Crystal record: Ba2CoAgC (P4/mmm)

This crystal was built from Ba2CoAgN (P4/mmm) by replacing N by C.

We optimised the atoms and lattice with plane-wave r2SCAN in our DFT code, keeping the symmetry. For comparison we relaxed it with the hybrid HSE06 (our DFT code) and PBEsol (our DFT code).

Computing times, on virtual CPUs of a shared AMD EPYC server
Method | k-points | One run
r2SCAN (our DFT code) | 7×7×10 | 50 s on 1 CPU
r2SCAN (VASP) | 7×7×10 | not given
PBEsol (our DFT code) | 7×7×10 | 29 s on 1 CPU
mBEEF (VASP) | 7×7×10 | not given
r2SCAN (our DFT code, second run) | 7×7×10 | 31 s on 1 CPU
HSE06 (our DFT code) | 6×6×8 | 60 s on 4 CPUs
HSE12s+SOC (our DFT code) | 6×6×8 | 3.2 min on 16 CPUs
PBEsol+DMFT (w2dynamics) | 10×6×6 | not given
One run is the wall time to compute the 5-atom cell from scratch, at fixed geometry with those k-points, plus any analysis of its bands, orbitals and charges, which differs between methods. DMFT's k-points and times are for primitive cells, which can have fewer atoms, and one run covers its bands and all the iterations of its loop.

The properties listed below are for a state with no moment on Co. The formation energy's elemental references include diamond-cubic C. HSE06 tends to make a metal's bands too wide and its moments too large, so a GGA is often nearer to measurement. The density of states is a broadened average over interpolated bands, and can be 20% or more from the value at the Fermi level itself.

Property | Method and value
Formation energy (eV/atom) | r2SCAN gives 0.062, HSE06 gives 0.228, PBEsol gives 0.080
Volume per atom (Å³) | r2SCAN gives 24.96, HSE06 gives 24.99, PBEsol gives 23.89
Bulk modulus (GPa) | HSE06 gives 52, PBEsol gives 56
Density of states at E_F (states/eV per atom) | r2SCAN gives 0.55, HSE06 gives 0.48, PBEsol gives 0.58
Shear modulus (GPa) | HSE06 gives 22, PBEsol gives 24

It has no band gap in r2SCAN. It has none in HSE06 or HSE12s+SOC either. Local-orbital vdW-DF2 in the program SIESTA disagrees on the formation energy, giving −0.214 eV/atom. BLYP in the program VASP disagrees on the formation energy, giving −0.136 eV/atom. Dynamical mean-field theory (PBEsol+DMFT in w2dynamics; U = 7.3 eV and J = 0.88 eV on Co d) describes the paramagnet at 600 K. Such results depend on U and J. The paramagnet is a Fermi liquid. It has a mass enhancement of 1.8 and no large unscreened d moment.

At 0 K, r2SCAN finds no imaginary vibration at the zone centre, though the machine-learned potential MACE-MPA-0 finds it unstable, with imaginary vibration in a supercell of 80 atoms (down to 33i cm⁻¹). In r2SCAN it is unstable against its elements.

The crystal is tetragonal (P4/mmm). Its primitive cell in JSON:
{"lattice_angstrom": [[5.8621, 0.0, 0.0], [0.0, 5.8621, 0.0], [0.0, 0.0, 3.6317]], "species": ["C", "Co", "Ag", "Ba", "Ba"], "fractional": [[0.0, 0.0, 0.5], [0.0, 0.0, 0.0], [0.5, 0.5, 0.0], [0.0, 0.5, 0.5], [0.5, 0.0, 0.5]]}